Relaxed structures: BaIrPtO6

Films of BaIrPtO6 with (11-20) faces were cut to different thicknesses. Each has the bulk's composition, and bare surfaces. The in-plane lattice was held at the bulk's, and all atoms relaxed.

BaIrPtO6 (P312), spin-polarized, relaxed in HSE06:
{"group": "P312", "cell": {"a": 5.242, "c": 5.742}, "sites": [["Ba", "1a", 0, 0, 0], ["Ir", "1f", "2/3", "1/3", 0.5], ["O", "6l", 0.378, 0.0099, 0.6834], ["Pt", "1d", "1/3", "2/3", 0.5]]}

BaIrPtO6 (P312), spin-polarized, relaxed in PBEsol (doubtful):
{"group": "P312", "cell": {"a": 5.289, "c": 5.555}, "sites": [["Ba", "1a", 0, 0, 0], ["Ir", "1f", "2/3", "1/3", 0.5], ["O", "6l", 0.3867, 0.0055, 0.6932], ["Pt", "1d", "1/3", "2/3", 0.5]]}

The (11-20) surface of BaIrPtO6 (P312), 7.9 Å film, spin-polarized, relaxed in HSE06:
27
Lattice="5.743 0 0 0 9.08 0 0 0 20.3632" pbc="T T F"
O 2.633 6.749 6.212
O 4.059 2.776 6.488
O 4.049 9.004 7.051
Pt 3.084 1.579 7.437
Ba 0.094 4.434 7.717
Ir 2.819 7.635 7.664
O 1.844 0.032 8.105
O 1.915 2.873 8.427
O 1.636 6.294 8.631
O 3.959 7.204 9.05
O 3.963 1.675 9.386
O 3.933 4.428 9.47
Ir 2.871 2.932 10.182
Pt 2.871 5.937 10.182
Ba 0 8.884 10.182
O 1.81 4.428 10.893
O 1.78 1.675 10.977
O 1.784 7.204 11.314
O 4.107 6.294 11.732
O 3.828 2.873 11.936
O 3.899 0.032 12.259
Ba 5.649 4.434 12.646
Ir 2.924 7.635 12.699
Pt 2.659 1.579 12.926
O 1.694 9.004 13.313
O 1.684 2.776 13.875
O 3.11 6.749 14.152

The (11-20) surface of BaIrPtO6 (P312), 7.9 Å film, spin-polarized, relaxed in PBEsol:
27
Lattice="5.5542 0 0 0 9.1619 0 0 0 20.3632" pbc="T T F"
O 2.859 6.886 6.151
O 4.158 2.738 6.383
O 4.231 9.1 7.287
Pt 3.234 1.612 7.473
Ba 0.115 4.437 7.723
Ir 2.938 7.713 7.671
O 1.962 0.049 8.101
O 2.007 2.914 8.321
O 1.712 6.335 8.501
O 3.97 7.206 9.139
O 3.905 1.686 9.453
O 3.927 4.476 9.571
Ir 2.777 2.982 10.182
Pt 2.777 5.973 10.182
Ba 0 9.01 10.182
O 1.627 4.476 10.792
O 1.649 1.686 10.91
O 1.584 7.206 11.225
O 3.842 6.335 11.862
O 3.547 2.914 12.042
O 3.592 0.049 12.262
Ba 5.439 4.437 12.641
Ir 2.616 7.713 12.692
Pt 2.32 1.612 12.891
O 1.324 9.1 13.076
O 1.396 2.738 13.98
O 2.695 6.886 14.213

The (11-20) surface of BaIrPtO6 (P312), 7.9 Å film, spin-polarized, relaxed in r2SCAN:
27
Lattice="5.7401 0 0 0 9.1256 0 0 0 20.3632" pbc="T T F"
O 2.892 6.849 6.17
O 4.231 2.754 6.386
O 4.299 9.062 7.225
Pt 3.302 1.611 7.44
Ir 2.996 7.685 7.677
Ba 0.134 4.43 7.76
O 2.021 0.053 8.11
O 2.063 2.888 8.339
O 1.751 6.314 8.53
O 4.061 7.186 9.118
O 4.018 1.678 9.464
O 4.019 4.446 9.559
Ir 2.87 2.948 10.182
Pt 2.87 5.946 10.182
Ba 0 8.952 10.182
O 1.722 4.446 10.804
O 1.722 1.678 10.899
O 1.679 7.186 11.245
O 3.989 6.314 11.834
O 3.677 2.888 12.025
O 3.719 0.053 12.253
Ba 5.606 4.43 12.603
Ir 2.745 7.685 12.686
Pt 2.438 1.611 12.923
O 1.441 9.062 13.138
O 1.509 2.754 13.977
O 2.848 6.849 14.193

The (11-20) surface of BaIrPtO6 (P312), 10.6 Å film, spin-polarized, relaxed in HSE06:
36
Lattice="5.743 0 0 0 9.08 0 0 0 23.0079" pbc="T T F"
O 3.209 6.953 6.09
O 4.108 2.852 6.724
O 4.414 0.089 7.323
Ir 3.192 7.672 7.637
Pt 3.251 1.629 7.694
Ba 0.165 4.566 7.998
O 2.08 9.047 8.061
O 1.994 6.251 8.396
O 1.866 2.76 8.56
O 4.296 7.08 8.991
O 3.645 1.368 9.572
O 3.978 4.287 9.593
Pt 3.021 5.947 10.101
Ba 0.109 9.015 10.15
Ir 2.732 2.967 10.333
O 1.738 4.584 10.777
O 2.083 7.454 11.008
O 1.556 1.739 11.305
O 4.187 6.279 11.703
O 3.66 2.914 12
O 4.005 0.044 12.23
Ir 3.011 7.507 12.675
Pt 2.722 1.407 12.907
Ba 5.634 4.475 12.858
O 2.098 5.908 13.436
O 1.765 8.827 13.415
O 1.447 2.54 14.017
O 3.877 7.3 14.448
O 3.749 1.711 14.612
O 3.663 4.507 14.947
Ba 5.578 0.026 15.01
Pt 2.492 6.169 15.314
Ir 2.551 3.132 15.371
O 1.329 4.629 15.685
O 1.634 7.392 16.284
O 2.534 2.413 16.917

The (11-20) surface of BaIrPtO6 (P312), 10.6 Å film, spin-polarized, relaxed in PBEsol:
36
Lattice="5.5542 0 0 0 9.1619 0 0 0 23.0079" pbc="T T F"
O 3.376 7.086 6.005
O 4.145 2.864 6.796
O 4.484 0.104 7.52
Ir 3.294 7.745 7.598
Pt 3.287 1.653 7.828
Ba 0.186 4.586 7.917
O 2.118 9.086 7.998
O 2.125 6.259 8.297
O 1.919 2.875 8.597
O 4.409 7.055 8.934
O 3.352 1.28 9.771
O 4.058 4.241 9.805
Pt 3.093 5.974 10.046
Ba 0.123 9.099 10.221
Ir 2.659 2.996 10.416
O 1.765 4.698 10.779
O 2.118 7.527 10.811
O 1.327 1.911 11.379
O 4.227 6.492 11.629
O 3.789 0.117 12.229
O 3.436 2.946 12.197
Ir 2.896 7.577 12.592
Ba 5.431 4.518 12.787
Pt 2.461 1.393 12.962
O 2.202 5.861 13.237
O 1.496 8.822 13.203
O 1.145 2.474 14.074
O 3.635 7.456 14.411
O 3.429 1.678 14.711
O 3.436 4.505 15.01
Ba 5.368 0.005 15.091
Pt 2.267 6.234 15.18
Ir 2.26 3.164 15.409
O 1.07 4.685 15.488
O 1.409 7.445 16.212
O 2.178 2.505 17.002

The (11-20) surface of BaIrPtO6 (P312), 10.6 Å film, spin-polarized, relaxed in r2SCAN:
36
Lattice="5.7401 0 0 0 9.1256 0 0 0 23.0079" pbc="T T F"
O 3.409 7.065 6.022
O 4.236 2.856 6.766
O 4.577 0.109 7.485
Ir 3.359 7.717 7.612
Pt 3.38 1.66 7.793
Ba 0.214 4.589 7.971
O 2.197 9.059 8.035
O 2.175 6.223 8.295
O 1.974 2.819 8.581
O 4.481 7.04 8.942
O 3.546 1.305 9.729
O 4.129 4.237 9.736
Pt 3.151 5.957 10.053
Ba 0.122 9.053 10.203
Ir 2.749 2.985 10.403
O 1.804 4.663 10.761
O 2.172 7.504 10.854
O 1.443 1.853 11.35
O 4.297 6.416 11.658
O 3.936 0.1 12.247
O 3.568 2.941 12.154
Ir 2.991 7.548 12.605
Ba 5.618 4.49 12.805
Pt 2.589 1.394 12.955
O 2.194 5.868 13.279
O 1.612 8.799 13.272
O 1.26 2.477 14.065
O 3.766 7.382 14.427
O 3.565 1.66 14.713
Ba 5.527 0.026 15.037
O 3.543 4.497 14.973
Pt 2.361 6.223 15.215
Ir 2.381 3.154 15.396
O 1.163 4.672 15.523
O 1.504 7.419 16.242
O 2.331 2.502 16.986
